Relaxed structures: K2LaO6I

The amount of N in K2LaO6I was varied, by putting it in place of one O atom in cells of 40 and 10 atoms. In each cell the atoms and the lattice relaxed.

K2LaO6I (Fm-3m), relaxed in HSE06:
{"group": "Fm-3m", "cell": {"a": 8.479}, "sites": [["I", "4b", 0, 0, 0.5], ["K", "8c", 0.25, 0.25, 0.25], ["La", "4a", 0, 0, 0], ["O", "24e", 0, 0, 0.279]]}

N substituting for O in K2LaO6I (Fm-3m), 4.17% N, spin-polarized, relaxed in r2SCAN:
{"group": "P4mm", "cell": {"a": 8.503, "c": 8.537}, "sites": [["I", "1a", 0, 0, 0.4993], ["I", "1b", 0.5, 0.5, 0.5036], ["I", "2c", 0, 0.5, 0.9995], ["K", "4d", 0.2482, 0.2482, 0.2486], ["K", "4d", 0.2488, 0.2488, 0.7498], ["La", "1a", 0, 0, 0.9992], ["La", "1b", 0.5, 0.5, 0.9958], ["La", "2c", 0, 0.5, 0.4997], ["N", "1b", 0.5, 0.5, 0.2775], ["O", "1a", 0, 0, 0.278], ["O", "1a", 0, 0, 0.7205], ["O", "1b", 0.5, 0.5, 0.7226], ["O", "2c", 0, 0.5, 0.2207], ["O", "2c", 0, 0.5, 0.7786], ["O", "4e", 0, 0.2216, 0.4993], ["O", "4e", 0, 0.2781, 0.9996], ["O", "4f", 0.2213, 0.5, 0.9993], ["O", "4f", 0.2771, 0.5, 0.5051]]}

N substituting for O in K2LaO6I (Fm-3m), 4.17% N, spin-polarized, relaxed in PBEsol:
{"group": "P4mm", "cell": {"a": 8.482, "c": 8.508}, "sites": [["I", "1a", 0, 0, 0.4994], ["I", "1b", 0.5, 0.5, 0.5026], ["I", "2c", 0, 0.5, 0.9996], ["K", "4d", 0.2486, 0.2486, 0.2487], ["K", "4d", 0.2487, 0.2487, 0.7495], ["La", "1a", 0, 0, 0.9994], ["La", "1b", 0.5, 0.5, 0.9961], ["La", "2c", 0, 0.5, 0.4996], ["N", "1b", 0.5, 0.5, 0.2756], ["O", "1a", 0, 0, 0.276], ["O", "1a", 0, 0, 0.7227], ["O", "1b", 0.5, 0.5, 0.7241], ["O", "2c", 0, 0.5, 0.2228], ["O", "2c", 0, 0.5, 0.7766], ["O", "4e", 0, 0.2235, 0.4994], ["O", "4e", 0, 0.2762, 0.9997], ["O", "4f", 0.2233, 0.5, 0.9995], ["O", "4f", 0.275, 0.5, 0.505]]}

N substituting for O in K2LaO6I (Fm-3m), 16.7% N, spin-polarized, relaxed in r2SCAN:
10
Lattice="0 4.2626 4.2626 4.3256 0 4.2626 4.3256 4.2626 0" pbc="T T T"
K 2.131 2.131 2.131
O 4.356 4.263 2.366
O 4.356 2.366 4.263
N 2.399 4.263 4.263
I 4.344 4.263 4.263
O 6.226 4.263 4.263
La 8.599 4.263 4.263
O 4.356 6.159 4.263
O 4.356 4.263 6.159
K 6.457 6.394 6.394

N substituting for O in K2LaO6I (Fm-3m), 16.7% N, spin-polarized, relaxed in PBEsol:
10
Lattice="0 4.2535 4.2535 4.3041 0 4.2535 4.3041 4.2535 0" pbc="T T T"
K 2.119 2.127 2.127
O 4.335 4.253 2.344
O 4.335 2.344 4.253
N 2.373 4.253 4.253
I 4.317 4.253 4.253
O 6.211 4.253 4.253
La 8.561 4.253 4.253
O 4.335 6.163 4.253
O 4.335 4.253 6.163
K 6.423 6.38 6.38

N substituting for O in K2LaO6I (Fm-3m), 16.7% N, spin-polarized, relaxed in HSE06:
10
Lattice="0 4.2498 4.2498 4.3269 0 4.2498 4.3269 4.2498 0" pbc="T T T"
K 2.13 2.125 2.125
O 4.357 4.25 2.365
O 4.357 2.365 4.25
N 2.407 4.25 4.25
I 4.353 4.25 4.25
O 6.224 4.25 4.25
La 8.599 4.25 4.25
O 4.357 6.135 4.25
O 4.357 4.25 6.135
K 6.457 6.375 6.375
